Relaxed structures: Nb5Cr

Biaxial strain was applied to Nb5Cr in the (010) plane. Positive strain is tensile. Indices refer to the conventional cell of the ordered crystal (Cmmm). On the cubic axes of the simpler crystal in which Cr and Nb aren't told apart, (010) is of the type {110}. The atoms and the rest of the lattice relaxed, so that the only stress is the imposed one.

Nb5Cr (Cmmm), relaxed in HSE12s:
{"group": "Cmmm", "cell": {"a": 4.735, "b": 13.356, "c": 3.199}, "sites": [["Cr", "2c", 0, 0.5, 0.5], ["Nb", "2a", 0, 0, 0], ["Nb", "4i", 0, 0.3479, 0], ["Nb", "4j", 0, 0.1659, 0.5]]}

Nb5Cr (Cmmm), -1.2% biaxial strain in the (010) plane, relaxed in r2SCAN:
{"group": "Cmmm", "cell": {"a": 4.653, "b": 13.591, "c": 3.201}, "sites": [["Cr", "2c", 0, 0.5, 0.5], ["Nb", "2a", 0, 0, 0], ["Nb", "4i", 0, 0.3439, 0], ["Nb", "4j", 0, 0.1656, 0.5]]}

Nb5Cr (Cmmm), -1.2% biaxial strain in the (010) plane, relaxed in PBEsol:
{"group": "Cmmm", "cell": {"a": 4.581, "b": 13.558, "c": 3.169}, "sites": [["Cr", "2c", 0, 0.5, 0.5], ["Nb", "2a", 0, 0, 0], ["Nb", "4i", 0, 0.3423, 0], ["Nb", "4j", 0, 0.1653, 0.5]]}

Nb5Cr (Cmmm), -1.2% biaxial strain in the (010) plane, relaxed in HSE06:
{"group": "Cmmm", "cell": {"a": 4.667, "b": 13.519, "c": 3.174}, "sites": [["Cr", "2c", 0, 0.5, 0.5], ["Nb", "2a", 0, 0, 0], ["Nb", "4i", 0, 0.3474, 0], ["Nb", "4j", 0, 0.1665, 0.5]]}

Nb5Cr (Cmmm), -2.4% biaxial strain in the (010) plane, relaxed in r2SCAN:
{"group": "Cmmm", "cell": {"a": 4.596, "b": 13.87, "c": 3.162}, "sites": [["Cr", "2c", 0, 0.5, 0.5], ["Nb", "2a", 0, 0, 0], ["Nb", "4i", 0, 0.3435, 0], ["Nb", "4j", 0, 0.1662, 0.5]]}

Nb5Cr (Cmmm), -2.4% biaxial strain in the (010) plane, relaxed in PBEsol:
{"group": "Cmmm", "cell": {"a": 4.525, "b": 13.802, "c": 3.131}, "sites": [["Cr", "2c", 0, 0.5, 0.5], ["Nb", "2a", 0, 0, 0], ["Nb", "4i", 0, 0.3418, 0], ["Nb", "4j", 0, 0.1656, 0.5]]}

Nb5Cr (Cmmm), -2.4% biaxial strain in the (010) plane, relaxed in HSE06:
{"group": "Cmmm", "cell": {"a": 4.61, "b": 13.835, "c": 3.136}, "sites": [["Cr", "2c", 0, 0.5, 0.5], ["Nb", "2a", 0, 0, 0], ["Nb", "4i", 0, 0.347, 0], ["Nb", "4j", 0, 0.168, 0.5]]}

Nb5Cr (Cmmm), -3.6% biaxial strain in the (010) plane, relaxed in r2SCAN:
{"group": "Cmmm", "cell": {"a": 4.54, "b": 14.148, "c": 3.123}, "sites": [["Cr", "2c", 0, 0.5, 0.5], ["Nb", "2a", 0, 0, 0], ["Nb", "4i", 0, 0.3431, 0], ["Nb", "4j", 0, 0.1666, 0.5]]}

Nb5Cr (Cmmm), -3.6% biaxial strain in the (010) plane, relaxed in PBEsol:
{"group": "Cmmm", "cell": {"a": 4.47, "b": 14.061, "c": 3.093}, "sites": [["Cr", "2c", 0, 0.5, 0.5], ["Nb", "2a", 0, 0, 0], ["Nb", "4i", 0, 0.3415, 0], ["Nb", "4j", 0, 0.1659, 0.5]]}

Nb5Cr (Cmmm), -3.6% biaxial strain in the (010) plane, relaxed in HSE06:
{"group": "Cmmm", "cell": {"a": 4.554, "b": 14.158, "c": 3.097}, "sites": [["Cr", "2c", 0, 0.5, 0.5], ["Nb", "2a", 0, 0, 0], ["Nb", "4i", 0, 0.3464, 0], ["Nb", "4j", 0, 0.1686, 0.5]]}

Nb5Cr (Cmmm), -3.6% biaxial strain in the (010) plane, relaxed in HSE12s:
{"group": "Cmmm", "cell": {"a": 4.563, "b": 14.196, "c": 3.086}, "sites": [["Cr", "2c", 0, 0.5, 0.5], ["Nb", "2a", 0, 0, 0], ["Nb", "4i", 0, 0.3473, 0], ["Nb", "4j", 0, 0.1692, 0.5]]}

Nb5Cr (Cmmm), -3.6% biaxial strain in the (010) plane, other dimensions held, relaxed in r2SCAN:
{"group": "Cmmm", "cell": {"a": 4.54, "b": 13.343, "c": 3.123}, "sites": [["Cr", "2c", 0, 0.5, 0.5], ["Nb", "2a", 0, 0, 0], ["Nb", "4i", 0, 0.3427, 0], ["Nb", "4j", 0, 0.1657, 0.5]]}

Nb5Cr (Cmmm), -3.6% biaxial strain in the (010) plane, other dimensions held, relaxed in PBEsol:
{"group": "Cmmm", "cell": {"a": 4.47, "b": 13.31, "c": 3.093}, "sites": [["Cr", "2c", 0, 0.5, 0.5], ["Nb", "2a", 0, 0, 0], ["Nb", "4i", 0, 0.3413, 0], ["Nb", "4j", 0, 0.1654, 0.5]]}

Nb5Cr (Cmmm), -3.6% biaxial strain in the (010) plane, other dimensions held, relaxed in HSE06:
{"group": "Cmmm", "cell": {"a": 4.554, "b": 13.292, "c": 3.097}, "sites": [["Cr", "2c", 0, 0.5, 0.5], ["Nb", "2a", 0, 0, 0], ["Nb", "4i", 0, 0.3454, 0], ["Nb", "4j", 0, 0.1665, 0.5]]}
